Relaxed structures: CuSe2

In CuSe2, every Cu atom was replaced by Mn or Ni. Each began in the structure of CuSe2, and the atoms and the lattice relaxed within its symmetry.

NiSe2 (Pa-3), relaxed in LDA (GPAW):
{"group": "Pa-3", "cell": {"a": 5.778}, "sites": [["Ni", "4a", 0, 0, 0], ["Se", "8c", 0.1275, 0.6275, 0.8725]]}

NiSe2 (Pa-3), held on the lattice of CuSe2, relaxed in LDA (GPAW):
{"group": "Pa-3", "cell": {"a": 5.987}, "sites": [["Ni", "4a", 0, 0, 0], ["Se", "8c", 0.1221, 0.6221, 0.8779]]}
